Relaxed structures: WMo5

A uniaxial stress strained WMo5 along [001]. Positive strain is tensile. The atoms and the rest of the lattice relaxed, so that the only stress is the imposed one.

WMo5 (P4/mmm), -0.8% uniaxial strain along [001], relaxed in PBEsol (VASP):
{"group": "P4/mmm", "cell": {"a": 3.142, "c": 9.334}, "sites": [["Mo", "1d", 0.5, 0.5, 0.5], ["Mo", "2g", 0, 0, 0.3339], ["Mo", "2h", 0.5, 0.5, 0.1673], ["W", "1a", 0, 0, 0]]}

WMo5 (P4/mmm), -1.6% uniaxial strain along [001], relaxed in PBEsol (VASP):
{"group": "P4/mmm", "cell": {"a": 3.148, "c": 9.259}, "sites": [["Mo", "1d", 0.5, 0.5, 0.5], ["Mo", "2g", 0, 0, 0.3338], ["Mo", "2h", 0.5, 0.5, 0.1674], ["W", "1a", 0, 0, 0]]}

WMo5 (P4/mmm), -2.4% uniaxial strain along [001], relaxed in PBEsol (VASP):
{"group": "P4/mmm", "cell": {"a": 3.155, "c": 9.184}, "sites": [["Mo", "1d", 0.5, 0.5, 0.5], ["Mo", "2g", 0, 0, 0.3338], ["Mo", "2h", 0.5, 0.5, 0.1674], ["W", "1a", 0, 0, 0]]}

WMo5 (P4/mmm), -2.4% uniaxial strain along [001], other dimensions held, relaxed in PBEsol (VASP):
{"group": "P4/mmm", "cell": {"a": 3.135, "c": 9.184}, "sites": [["Mo", "1d", 0.5, 0.5, 0.5], ["Mo", "2g", 0, 0, 0.3338], ["Mo", "2h", 0.5, 0.5, 0.1675], ["W", "1a", 0, 0, 0]]}
